Relaxed structures: Li3Cl2I

Films of Li3Cl2I with (100) faces were cut to different thicknesses. Each has the bulk's composition, and bare surfaces. Indices refer to the conventional cell of the ordered crystal (I4/mmm). The in-plane lattice was held at the bulk's, and all atoms relaxed.

Li3Cl2I (I4/mmm), relaxed in LDA (VASP):
{"group": "I4/mmm", "cell": {"a": 3.816, "c": 15.672}, "sites": [["Cl", "4e", 0, 0, 0.1707], ["I", "2b", 0, 0, 0.5], ["Li", "2a", 0, 0, 0], ["Li", "4e", 0, 0, 0.3204]]}

The (100) surface of Li3Cl2I (I4/mmm), 3.9 Å film, relaxed in PBEsol (GPAW):
12
Lattice="3.8821 0 0 0 15.9664 0 0 0 14.9408" pbc="T T F"
I 1.941 0 5.886
Cl 1.941 5.369 6.713
Cl 1.941 10.598 6.713
Li 1.941 2.808 6.941
Li 1.941 13.158 6.941
Li 1.941 7.983 7.23
Li 0 0 7.711
Li 0 5.175 8
Li 0 10.792 8
Cl 0 2.615 8.228
Cl 0 13.352 8.228
I 0 7.983 9.054

The (100) surface of Li3Cl2I (I4/mmm), 3.9 Å film, relaxed in LDA (VASP):
12
Lattice="3.8154 0 0 0 15.6773 0 0 0 14.9408" pbc="T T F"
I 1.908 0 5.921
Cl 1.908 5.268 6.74
Cl 1.908 10.409 6.74
Li 1.908 2.767 6.936
Li 1.908 12.91 6.936
Li 1.908 7.839 7.216
Li 0 0 7.725
Li 0 5.072 8.004
Li 0 10.606 8.004
Cl 0 2.57 8.2
Cl 0 13.107 8.2
I 0 7.839 9.019

The (100) surface of Li3Cl2I (I4/mmm), 5.8 Å film, relaxed in PBEsol (GPAW) (doubtful: the cell's symmetry or starting geometry may have kept it from a lower structure):
18
Lattice="3.8821 0 0 0 15.9664 0 0 0 16.8817" pbc="T T F"
I 1.941 0 6.322
Cl 1.941 5.293 6.644
Li 1.941 7.983 6.587
Cl 1.941 10.674 6.644
Li 1.941 2.884 6.869
Li 1.941 13.082 6.869
Li 0 0 8.441
Cl 0 2.724 8.441
Li 0 5.191 8.441
I 0 7.983 8.441
Li 0 10.775 8.441
Cl 0 13.242 8.441
Li 1.941 2.884 10.013
Li 1.941 13.082 10.013
Cl 1.941 5.293 10.237
Cl 1.941 10.674 10.237
Li 1.941 7.983 10.295
I 1.941 0 10.56

The (100) surface of Li3Cl2I (I4/mmm), 5.8 Å film, relaxed in LDA (VASP) (doubtful: the cell's symmetry or starting geometry may have kept it from a lower structure):
18
Lattice="3.8154 0 0 0 15.6773 0 0 0 16.8817" pbc="T T F"
I 1.908 0 6.358
Li 1.908 7.839 6.61
Cl 1.908 5.192 6.689
Cl 1.908 10.486 6.689
Li 1.908 2.829 6.9
Li 1.908 12.848 6.9
Li 0 0 8.441
Cl 0 2.668 8.441
Li 0 5.093 8.441
I 0 7.839 8.441
Li 0 10.584 8.441
Cl 0 13.009 8.441
Li 1.908 2.829 9.982
Li 1.908 12.848 9.982
Cl 1.908 5.192 10.193
Cl 1.908 10.486 10.193
Li 1.908 7.839 10.271
I 1.908 0 10.524

The (100) surface of Li3Cl2I (I4/mmm), 7.8 Å film, relaxed in PBEsol (GPAW):
24
Lattice="3.8821 0 0 0 15.9664 0 0 0 18.8225" pbc="T T F"
I 1.942 0 5.942
Cl 1.942 5.431 6.602
Cl 1.942 10.535 6.602
Li 1.942 2.857 6.895
Li 1.942 7.983 6.866
Li 1.942 13.109 6.895
Li 0.001 0 7.863
Li 0.001 5.207 8.017
Li 0.001 10.759 8.017
Cl 0.001 2.789 8.243
Cl 0.001 13.177 8.243
I 0.001 7.983 8.769
I 1.942 0 10.053
Cl 1.942 5.194 10.58
Cl 1.942 10.772 10.58
Li 1.941 2.776 10.806
Li 1.941 13.191 10.806
Li 1.942 7.983 10.96
Li 0.001 5.126 11.928
Li 0.001 10.841 11.928
Li 0.001 0 11.957
Cl 0 2.552 12.22
Cl 0 13.415 12.22
I 0.001 7.983 12.88

The (100) surface of Li3Cl2I (I4/mmm), 7.8 Å film, relaxed in LDA (VASP):
24
Lattice="3.8154 0 0 0 15.6773 0 0 0 18.8225" pbc="T T F"
I 1.908 0 6.063
Cl 1.908 5.27 6.691
Cl 1.908 10.407 6.691
Li 1.908 7.839 6.861
Li 1.908 2.802 7.007
Li 1.908 12.875 7.007
Li 0.001 0 7.948
Li 0.001 5.09 8.097
Li 0.001 10.587 8.097
Cl 0.001 2.711 8.351
Cl 0.001 12.966 8.351
I 0.001 7.839 8.716
I 1.908 0 10.107
Cl 1.908 5.127 10.472
Cl 1.908 10.55 10.472
Li 1.908 2.748 10.726
Li 1.908 12.929 10.726
Li 1.908 7.839 10.874
Li 0.001 5.037 11.815
Li 0.001 10.641 11.815
Li 0.001 0 11.962
Cl 0.001 2.568 12.132
Cl 0.001 13.109 12.132
I 0.001 7.839 12.759

The (100) surface of Li3Cl2I (I4/mmm), 9.7 Å film, relaxed in PBEsol (GPAW) (doubtful: the cell's symmetry or starting geometry may have kept it from a lower structure):
30
Lattice="3.8821 0 0 0 15.9664 0 0 0 20.7633" pbc="T T F"
I 1.941 0 6.211
Li 1.941 7.983 6.597
Cl 1.941 5.243 6.694
Cl 1.941 10.724 6.694
Li 1.941 2.83 7.012
Li 1.941 13.136 7.012
Li 0 0 8.211
Li 0 5.151 8.313
Li 0 10.815 8.313
I 0 7.983 8.404
Cl 0 2.705 8.494
Cl 0 13.261 8.494
I 1.942 0 10.382
Li 1.942 2.877 10.382
Cl 1.942 5.272 10.382
Li 1.942 7.983 10.382
Cl 1.942 10.695 10.382
Li 1.942 13.09 10.382
Cl 0.001 2.705 12.27
Cl 0.001 13.261 12.27
I 0.001 7.983 12.36
Li 0.001 5.151 12.45
Li 0.001 10.815 12.45
Li 0.001 0 12.553
Li 1.942 2.83 13.751
Li 1.942 13.136 13.751
Cl 1.942 5.243 14.069
Cl 1.942 10.724 14.069
Li 1.942 7.983 14.166
I 1.942 0 14.552

The (100) surface of Li3Cl2I (I4/mmm), 9.7 Å film, relaxed in LDA (VASP) (doubtful: the cell's symmetry or starting geometry may have kept it from a lower structure):
30
Lattice="3.8154 0 0 0 15.6773 0 0 0 20.7633" pbc="T T F"
I 1.908 0 6.291
Li 1.908 7.839 6.656
Cl 1.908 5.139 6.787
Cl 1.908 10.538 6.787
Li 1.908 2.778 7.087
Li 1.908 12.899 7.087
Li 0.001 0 8.259
Li 0.001 5.05 8.37
I 0.001 7.839 8.439
Li 0.001 10.627 8.37
Cl 0.001 2.652 8.544
Cl 0.001 13.025 8.544
I 1.908 0 10.382
Li 1.908 2.825 10.382
Cl 1.908 5.177 10.382
Li 1.908 7.839 10.382
Cl 1.908 10.501 10.382
Li 1.908 12.852 10.382
Cl 0.001 2.652 12.219
Cl 0.001 13.025 12.219
I 0.001 7.839 12.325
Li 0.001 5.05 12.393
Li 0.001 10.627 12.393
Li 0.001 0 12.504
Li 1.908 2.778 13.676
Li 1.908 12.899 13.676
Cl 1.908 5.139 13.977
Cl 1.908 10.538 13.977
Li 1.908 7.839 14.107
I 1.908 0 14.472
